Relaxed structures: TlCu2TaS4

In TlCu2TaS4, one Ta atom in 4 was replaced by Zr, Nb or Sb. All runs used one cell of 32 atoms, in which the atoms and the lattice relaxed.

TlCu2TaS4 (Pm), relaxed in r2SCAN:
{"group": "Pm", "cell": {"a": 5.52, "b": 7.416, "c": 9.597, "beta": 106.71}, "sites": [["Cu", "1a", 0.6371, 0, 0.7878], ["Cu", "1b", 0.8493, 0.5, 0.2121], ["Cu", "2c", 0.2612, 0.25, 0], ["S", "1a", 0.7795, 0, 0.5815], ["S", "1a", 0.9991, 0, 0.9859], ["S", "1b", 0.0132, 0.5, 0.0141], ["S", "1b", 0.1979, 0.5, 0.4184], ["S", "2c", 0.3813, 0.2501, 0.7879], ["S", "2c", 0.5934, 0.2499, 0.2121], ["Ta", "1a", 0.1313, 0, 0.7769], ["Ta", "1b", 0.3543, 0.5, 0.2231], ["Tl", "1a", 0.2139, 0, 0.363], ["Tl", "1b", 0.8506, 0.5, 0.6371]]}

TlCu2TaS4 (started in Pm), relaxed in PBEsol (doubtful: it relaxed to a cell whose proportions differ from the given one's by over 8%):
{"group": "Ama2", "cell": {"a": 7.275, "b": 17.985, "c": 5.463}, "sites": [["Cu", "4a", 0, 0, 0.2625], ["Cu", "4b", 0.25, 0.3925, 0.2436], ["S", "4b", 0.25, 0.287, 0.4858], ["S", "4b", 0.25, 0.4933, 0.5039], ["S", "8c", 0.0045, 0.1072, 0.4907], ["Ta", "4b", 0.25, 0.3866, 0.7433], ["Tl", "4b", 0.25, 0.1813, 0.0285]]}

TlCu2TaS4 (Pm), relaxed in LC-ωPBE:
{"group": "Pm", "cell": {"a": 5.52, "b": 7.46, "c": 9.674, "beta": 106.56}, "sites": [["Cu", "1a", 0.3629, 0, 0.2092], ["Cu", "1b", 0.1538, 0.5, 0.7908], ["Cu", "2c", 0.7408, 0.25, 0], ["S", "1a", 0.2136, 0, 0.4116], ["S", "1a", 0.9999, 0, 0.0142], ["S", "1b", 0.8023, 0.5, 0.5884], ["S", "1b", 0.9858, 0.5, 0.9858], ["S", "2c", 0.4121, 0.2533, 0.7885], ["S", "2c", 0.6235, 0.2467, 0.2115], ["Ta", "1a", 0.8685, 0, 0.2193], ["Ta", "1b", 0.6493, 0.5, 0.7807], ["Tl", "1a", 0.7764, 0, 0.6394], ["Tl", "1b", 0.1366, 0.5, 0.3605]]}

TlCu2TaS4 (Pm), relaxed in HSE06:
{"group": "Pm", "cell": {"a": 5.613, "b": 7.6, "c": 9.941, "beta": 106.39}, "sites": [["Cu", "1a", 0.369, 0, 0.2073], ["Cu", "1b", 0.1619, 0.5, 0.7928], ["Cu", "2c", 0.7499, 0.25, 0], ["S", "1a", 0.0061, 0, 0.0152], ["S", "1a", 0.2147, 0, 0.4036], ["S", "1b", 0.8114, 0.5, 0.5965], ["S", "1b", 0.9909, 0.5, 0.9849], ["S", "2c", 0.4233, 0.2563, 0.7926], ["S", "2c", 0.6306, 0.2437, 0.2074], ["Ta", "1a", 0.8745, 0, 0.2155], ["Ta", "1b", 0.6592, 0.5, 0.7846], ["Tl", "1a", 0.724, 0, 0.6408], ["Tl", "1b", 0.0828, 0.5, 0.3589]]}

Zr substituting for Ta in TlCu2TaS4 (Pm), 1 in 4, relaxed in r2SCAN:
32
Lattice="-7.3302 -0.0446 -5.5601 7.3302 -0.0446 -5.5601 0 -9.2975 -2.8559" pbc="T T T"
S 0.001 -7.457 -11.187
Cu -1.882 -7.395 -9.82
Zr 1.833 -2.349 -9.737
Cu 0.001 -0.135 -9.561
S -1.934 -5.481 -8.473
S 5.599 -5.481 -8.473
S -3.65 -1.959 -8.389
S -1.878 -9.185 -8.338
S 5.544 -9.185 -8.338
S -0.057 -2.043 -8.271
S 3.722 -2.043 -8.271
Tl -5.498 -5.963 -8.207
Tl 1.833 -5.879 -8.109
Cu -0.008 -9.301 -6.964
Cu 3.673 -9.301 -6.964
Ta -1.875 -7.255 -7.044
Ta 5.54 -7.255 -7.044
Cu -5.498 -1.951 -6.976
Cu 1.833 -1.999 -6.925
Tl -1.96 -3.363 -5.92
Tl 5.625 -3.363 -5.92
S -5.498 -4.023 -5.843
S 0.015 -7.332 -5.74
S 3.65 -7.332 -5.74
S -3.666 -7.413 -5.627
S 1.833 -3.902 -5.543
S 1.833 -0.174 -5.509
S -5.498 -0.224 -5.445
Cu -1.783 -7.351 -4.26
Ta 1.833 -2.086 -4.175
Cu -3.666 -0.09 -4.001
S -0.015 -1.915 -2.829

Zr substituting for Ta in TlCu2TaS4 (Pm), 1 in 4, relaxed in PBEsol (doubtful: it relaxed to a cell whose proportions differ from the given one's by over 8%):
32
Lattice="-7.1851 -0.0576 -5.5008 7.1851 -0.0576 -5.5008 0 -9.0731 -2.8489" pbc="T T T"
S 0.03 -7.28 -11.077
Cu -1.855 -7.2 -9.75
Zr 1.796 -2.346 -9.629
Cu -0.002 -0.16 -9.453
S -1.921 -5.285 -8.441
S -1.845 -8.984 -8.296
S 5.437 -8.984 -8.296
S -3.545 -1.944 -8.281
Tl -5.389 -5.864 -8.204
S -0.087 -2.047 -8.169
S 3.679 -2.047 -8.169
Tl 1.796 -5.693 -8.027
Ta -1.843 -7.052 -7.005
Ta 5.436 -7.052 -7.005
Cu -0.006 -9.08 -6.922
Cu 3.599 -9.08 -6.922
Cu 1.796 -2.014 -6.851
Cu -5.389 -1.931 -6.898
S -5.389 -3.998 -5.804
Tl -2.065 -3.348 -5.768
Tl 5.657 -3.348 -5.768
S 0.05 -7.133 -5.706
S 3.543 -7.133 -5.706
S -3.623 -7.222 -5.576
S 1.796 -3.899 -5.482
S 1.796 -0.181 -5.48
S -5.389 -0.215 -5.396
Cu -1.738 -7.142 -4.25
Ta 1.796 -2.078 -4.127
Cu -3.59 -0.102 -3.952
S -1.671 -5.228 -2.94
S -0.048 -1.886 -2.78

Zr substituting for Ta in TlCu2TaS4 (Pm), 1 in 4, relaxed in HSE06:
32
Lattice="-7.4598 -0.0447 -5.6365 7.4598 -0.0447 -5.6365 0 -9.5939 -2.8929" pbc="T T T"
S -0.035 -7.737 -11.354
Cu -1.927 -7.664 -9.951
Zr 1.865 -2.37 -9.878
Cu 0.003 -0.15 -9.684
S -2.003 -5.767 -8.537
S 5.733 -5.767 -8.537
S -3.75 -1.982 -8.533
S -1.918 -9.464 -8.432
S 5.648 -9.464 -8.432
S -0.021 -2.099 -8.414
S 3.75 -2.099 -8.414
Tl -5.595 -6.135 -8.065
Tl 1.865 -6.037 -7.931
Cu -0.005 -9.593 -7.071
Cu 3.735 -9.593 -7.071
Ta -1.915 -7.549 -7.137
Ta 5.645 -7.549 -7.137
Cu -5.595 -1.957 -7.074
Cu 1.865 -2.037 -7.025
Tl -2.024 -3.434 -6.268
Tl 5.754 -3.434 -6.268
S -0.016 -7.591 -5.854
S 3.746 -7.591 -5.854
S -5.595 -4.037 -5.904
S -3.695 -7.693 -5.717
S 1.865 -3.922 -5.574
S 1.865 -0.204 -5.573
S -5.595 -0.253 -5.491
Cu -1.803 -7.62 -4.315
Ta 1.865 -2.098 -4.236
Cu -3.733 -0.105 -4.048
S 0.02 -1.937 -2.897

Nb substituting for Ta in TlCu2TaS4 (Pm), 1 in 4, relaxed in r2SCAN:
32
Lattice="-7.4126 -0.0007 -5.5204 7.4126 -0.0007 -5.5204 0 -9.1921 -2.7614" pbc="T T T"
S 0.003 -7.247 -11.108
Cu -1.856 -7.246 -9.7
Nb 1.853 -2.065 -9.702
Cu 0.01 -0.01 -9.595
S -3.705 -1.947 -8.352
S -1.861 -5.35 -8.345
S 5.568 -5.35 -8.345
S -0.002 -1.945 -8.341
S 3.709 -1.945 -8.341
S -1.858 -9.066 -8.248
S 5.565 -9.066 -8.248
Tl -5.559 -5.855 -8.097
Tl 1.853 -5.852 -8.089
Ta -1.858 -7.145 -6.943
Ta 5.565 -7.145 -6.943
Cu -5.559 -1.941 -6.934
Cu 1.853 -1.944 -6.945
Cu -0.001 -9.191 -6.844
Cu 3.708 -9.191 -6.844
S -3.709 -7.247 -5.588
S 0 -7.241 -5.597
S 3.707 -7.241 -5.597
S -5.559 -3.848 -5.611
S 1.853 -3.843 -5.584
S -5.559 -0.129 -5.483
S 1.853 -0.127 -5.488
Tl -1.87 -3.334 -5.338
Tl 5.577 -3.334 -5.338
Cu -1.851 -7.245 -4.18
Ta 1.853 -2.048 -4.182
Cu -3.717 -0.009 -4.075
S -0.001 -1.946 -2.832

Nb substituting for Ta in TlCu2TaS4 (Pm), 1 in 4, relaxed in PBEsol (doubtful: it relaxed to a cell whose proportions differ from the given one's by over 8%):
32
Lattice="-7.268 -0.0017 -5.4608 7.268 -0.0017 -5.4608 0 -8.9849 -2.7333" pbc="T T T"
S 0.036 -7.063 -10.969
Cu -1.819 -7.055 -9.593
Nb 1.817 -2.054 -9.591
Cu 0.009 -0.01 -9.482
S -1.824 -5.159 -8.271
S 5.458 -5.159 -8.271
S -1.822 -8.868 -8.171
S 5.456 -8.868 -8.171
S -3.599 -1.928 -8.241
S -0.033 -1.925 -8.232
S 3.668 -1.925 -8.232
Tl -5.451 -5.727 -8.047
Tl 1.817 -5.721 -8.039
Ta -1.822 -6.949 -6.864
Ta 5.456 -6.949 -6.864
Cu -5.451 -1.926 -6.855
Cu 1.817 -1.932 -6.865
S -5.451 -3.831 -5.56
S -3.67 -7.061 -5.508
S 0.033 -7.057 -5.517
S 3.601 -7.057 -5.517
S 1.817 -3.83 -5.538
S -5.451 -0.123 -5.434
S 1.817 -0.121 -5.439
Tl -1.85 -3.258 -5.321
Tl 5.484 -3.258 -5.321
Cu -1.815 -7.054 -4.132
Ta 1.817 -2.04 -4.131
Cu -3.643 -0.008 -4.022
Cu -0.001 -0.001 -4.028
Cu 3.635 -0.001 -4.028
S -0.035 -1.926 -2.78

Nb substituting for Ta in TlCu2TaS4 (Pm), 1 in 4, relaxed in LC-ωPBE:
32
Lattice="-7.4544 0.0005 -5.517 7.4544 0.0005 -5.517 0 -9.267 -2.7577" pbc="T T T"
S -0.022 -7.307 -11.13
Cu -1.864 -7.328 -9.7
Nb 1.864 -2.035 -9.704
Cu 0.009 -0.004 -9.604
S -3.751 -1.959 -8.373
S 0.028 -1.954 -8.372
S 3.7 -1.954 -8.372
S -1.866 -5.452 -8.318
S 5.593 -5.452 -8.318
S -1.867 -9.137 -8.236
S 5.594 -9.137 -8.236
Tl -5.591 -5.923 -8.028
Tl 1.864 -5.924 -8.026
Cu 1.864 -1.938 -6.95
Ta -1.866 -7.236 -6.945
Ta 5.593 -7.236 -6.945
Cu -5.591 -1.933 -6.936
S -3.705 -7.308 -5.613
S -0.024 -7.307 -5.616
S 3.751 -7.307 -5.616
S -5.591 -3.81 -5.57
S 1.864 -3.815 -5.563
S -5.591 -0.133 -5.475
S 1.864 -0.132 -5.479
Tl -1.884 -3.338 -5.277
Tl 5.611 -3.338 -5.277
Cu -1.863 -7.328 -4.183
Ta 1.864 -2.033 -4.188
Cu -3.736 -0.004 -4.087
Cu -0.001 -0.001 -4.089
Cu 3.728 -0.001 -4.089
S 0.024 -1.96 -2.856

Nb substituting for Ta in TlCu2TaS4 (Pm), 1 in 4, relaxed in HSE06:
32
Lattice="-7.5923 0.0042 -5.6083 7.5923 0.0042 -5.6083 0 -9.5353 -2.7972" pbc="T T T"
S -0.044 -7.553 -11.356
Tl -1.877 -3.422 -10.677
Cu -1.899 -7.555 -9.892
Nb 1.898 -2.049 -9.909
Cu 0.01 0.002 -9.812
S -3.843 -1.97 -8.563
S 0.048 -1.964 -8.559
S 3.748 -1.964 -8.559
S -1.903 -5.684 -8.475
S 5.7 -5.684 -8.475
S -1.902 -9.389 -8.397
S 5.698 -9.389 -8.397
Tl -5.694 -6.099 -7.872
Tl 1.898 -6.108 -7.872
Ta -1.902 -7.48 -7.096
Ta 5.698 -7.48 -7.096
Cu -5.694 -1.962 -7.09
Cu 1.898 -1.97 -7.106
S -0.047 -7.555 -5.752
S 3.843 -7.555 -5.752
S -3.752 -7.557 -5.747
S -5.694 -3.838 -5.694
S 1.898 -3.843 -5.685
S -5.694 -0.138 -5.597
S 1.898 -0.14 -5.601
Tl -1.919 -3.426 -5.069
Cu -1.897 -7.56 -4.284
Ta 1.898 -2.051 -4.301
Cu -3.806 -0.002 -4.204
Cu -0.001 0.003 -4.207
Cu 3.797 0.003 -4.207
S 0.046 -1.974 -2.954

Sb substituting for Ta in TlCu2TaS4 (Pm), 1 in 4, relaxed in r2SCAN:
32
Lattice="-7.4492 -0.0206 -5.5603 7.4492 -0.0206 -5.5603 0 -9.2994 -2.8169" pbc="T T T"
Cu -0.064 -9.223 -12.529
S -0.013 -7.316 -11.286
Cu -1.816 -7.336 -9.812
Sb 1.862 -2.259 -9.784
S -1.776 -5.442 -8.452
S 5.5 -5.442 -8.452
S -3.72 -2.017 -8.439
S -0.033 -1.953 -8.432
S 3.758 -1.953 -8.432
S -1.821 -9.15 -8.345
S 5.546 -9.15 -8.345
Tl -5.587 -6.092 -8.225
Tl 1.862 -6.025 -8.059
Cu -5.587 -2.12 -7.086
Cu -3.661 -9.202 -6.968
Ta -1.822 -7.225 -7.036
Ta 5.547 -7.225 -7.036
Cu -0.001 -9.311 -6.893
Cu 3.726 -9.311 -6.893
Cu 1.862 -1.902 -6.913
S -3.712 -7.295 -5.725
S -5.587 -4.055 -5.66
S 1.862 -3.843 -5.652
S -0.006 -7.362 -5.628
S 3.731 -7.362 -5.628
S -5.587 -0.247 -5.546
S 1.862 -0.109 -5.488
Tl -1.733 -3.375 -5.279
Tl 5.458 -3.375 -5.279
Cu -1.908 -7.315 -4.252
Ta 1.862 -2.061 -4.224
S -0.004 -1.997 -2.878

Sb substituting for Ta in TlCu2TaS4 (Pm), 1 in 4, relaxed in PBEsol (doubtful: it relaxed to a cell whose proportions differ from the given one's by over 8%):
32
Lattice="-7.2948 -0.0196 -5.4772 7.2948 -0.0196 -5.4772 0 -9.0907 -2.7739" pbc="T T T"
Cu -0.037 -9.001 -12.343
S 0.028 -7.106 -11.109
Cu -1.755 -7.14 -9.651
Sb 1.824 -2.239 -9.635
S -1.683 -5.242 -8.33
S 5.33 -5.242 -8.33
S -3.61 -2.013 -8.272
S -0.079 -1.893 -8.28
S 3.727 -1.893 -8.28
S -1.777 -8.947 -8.222
S 5.424 -8.947 -8.222
Tl -5.471 -5.964 -8.232
Tl 1.824 -5.921 -8.04
Cu -3.611 -8.981 -6.866
Ta -1.77 -7.023 -6.915
Ta 5.418 -7.023 -6.915
Cu -5.471 -2.114 -6.928
Cu 1.824 -1.88 -6.828
S -3.675 -7.086 -5.632
S -5.471 -4.071 -5.574
S 1.824 -3.827 -5.592
S 0.027 -7.19 -5.488
S 3.621 -7.19 -5.488
S -5.471 -0.205 -5.495
S 1.824 -0.109 -5.399
Tl -1.658 -3.303 -5.269
Tl 5.305 -3.303 -5.269
Cu -1.892 -7.121 -4.174
Ta 1.824 -2.061 -4.144
Cu -0.004 -0.025 -3.98
Cu 3.651 -0.025 -3.98
S -0.037 -1.993 -2.794

Sb substituting for Ta in TlCu2TaS4 (Pm), 1 in 4, relaxed in LC-ωPBE:
32
Lattice="-7.4994 -0.0114 -5.5804 7.4994 -0.0114 -5.5804 0 -9.37 -2.8114" pbc="T T T"
Cu -0.078 -9.304 -12.552
S -0.044 -7.378 -11.327
Cu -1.846 -7.411 -9.842
Sb 1.875 -2.199 -9.829
S -3.771 -1.996 -8.508
S 0.015 -1.974 -8.491
S 3.735 -1.974 -8.491
S -1.838 -9.212 -8.354
S 5.587 -9.212 -8.354
S -1.818 -5.539 -8.447
S 5.568 -5.539 -8.447
Tl -5.625 -6.152 -8.139
Tl 1.875 -6.059 -8.04
Ta -1.845 -7.31 -7.057
Ta 5.594 -7.31 -7.057
Cu -5.625 -2.068 -7.142
Cu -3.672 -9.293 -6.972
Cu 0.002 -9.365 -6.928
Cu 3.748 -9.365 -6.928
Cu 1.875 -1.895 -6.934
S -3.706 -7.366 -5.747
S -0.032 -7.407 -5.682
S 3.782 -7.407 -5.682
S -5.625 -3.965 -5.661
S 1.875 -3.805 -5.643
S -5.625 -0.251 -5.551
S 1.875 -0.102 -5.509
Tl -1.779 -3.376 -5.222
Tl 5.528 -3.376 -5.222
Cu -1.903 -7.399 -4.262
Ta 1.875 -2.031 -4.252
S 0.021 -1.985 -2.928

Sb substituting for Ta in TlCu2TaS4 (Pm), 1 in 4, relaxed in HSE06:
32
Lattice="-7.6552 0.0584 -5.6992 7.6552 0.0584 -5.6992 0 -9.6853 -2.7536" pbc="T T T"
Cu -0.106 -9.54 -12.7
S -0.09 -7.607 -11.431
Tl -2.079 -3.473 -10.678
Sb 1.914 -2.152 -10.124
Cu -1.948 -7.593 -9.955
S -3.878 -1.824 -8.777
S 0.043 -1.94 -8.737
S 3.784 -1.94 -8.737
S -1.971 -5.744 -8.498
S 5.798 -5.744 -8.498
S -1.904 -9.434 -8.446
S 5.731 -9.434 -8.446
Tl -5.741 -6.41 -7.782
Tl 1.914 -6.205 -7.783
Cu -5.741 -1.908 -7.389
Cu 0.004 -9.58 -7.069
Cu 3.824 -9.58 -7.069
Ta -1.912 -7.54 -7.119
Ta 5.74 -7.54 -7.119
Cu 1.914 -1.849 -7.138
Cu -3.722 -9.598 -7
S -5.741 -3.892 -5.995
S -0.052 -7.619 -5.774
S 3.879 -7.619 -5.774
S 1.914 -3.743 -5.8
S -3.737 -7.666 -5.732
S -5.741 -0.199 -5.656
S 1.914 -0.022 -5.703
Tl -1.749 -3.531 -4.979
Ta 1.914 -1.947 -4.417
Cu -1.879 -7.652 -4.256
S 0.051 -1.882 -3.078
